Crystal record: NaScPd2 (P4/mmm)

The starting structure is that of CaPd (Pm-3m), with Ca replaced by equal parts of Na and Sc in one ordered arrangement.

How was it computed?
We optimised the atoms and lattice with plane-wave PBE in GPAW, keeping the symmetry. For comparison we relaxed it with the machine-learned potential PET-OMAD-S.

Computing times, on virtual CPUs of a shared server
Method | k-points | One run
PBE (GPAW) | 12×12×5 | 4.4 min on 2 CPUs
PET-OMAD-S | n/a | under 1 s on 1 CPU
One run is the wall time to compute the 4-atom cell from scratch, at fixed geometry with those k-points, plus any analysis of its bands, orbitals and charges, which differs between methods.

The density of states is a broadened average over interpolated bands, and can be 20% or more from the value at the Fermi level itself. The Fermi velocity is from interpolated bands, which at times puts it 10 to 20% too low.

Where are the atoms?
{"space_group": "P4/mmm (No. 123)", "abc_angstrom": [3.212, 3.212, 7.465], "angles": [90, 90, 90], "sites": [["Na", "1a", 0, 0, 0], ["Sc", "1b", 0, 0, 0.5], ["Pd", "2h", 0.5, 0.5, 0.2878]]}

What does the calculation predict?
Property | PBE | PET-OMAD-S
Formation energy (eV/atom) | −0.570 | −0.535
Volume per atom (Å³) | 19.26 | 18.35
Bulk modulus (GPa) | n/a | 49
Density of states at E_F (states/eV per atom) | 0.36 | n/a
Shear modulus (GPa) | n/a | 22
Debye temperature from elasticity (K) | n/a | 233
Highest phonon at Γ (cm⁻¹) | 229 | 245
Mean Fermi velocity (10⁵ m/s) | 5.5 | n/a

It has no band gap in PBE, and the states at the Fermi level are mainly Pd d and Sc d.

What is known of its stability?
At 0 K, PBE finds no imaginary vibration at the zone centre, though PET-OMAD-S finds it unstable, with imaginary vibration in a supercell of 64 atoms (down to 27i cm⁻¹).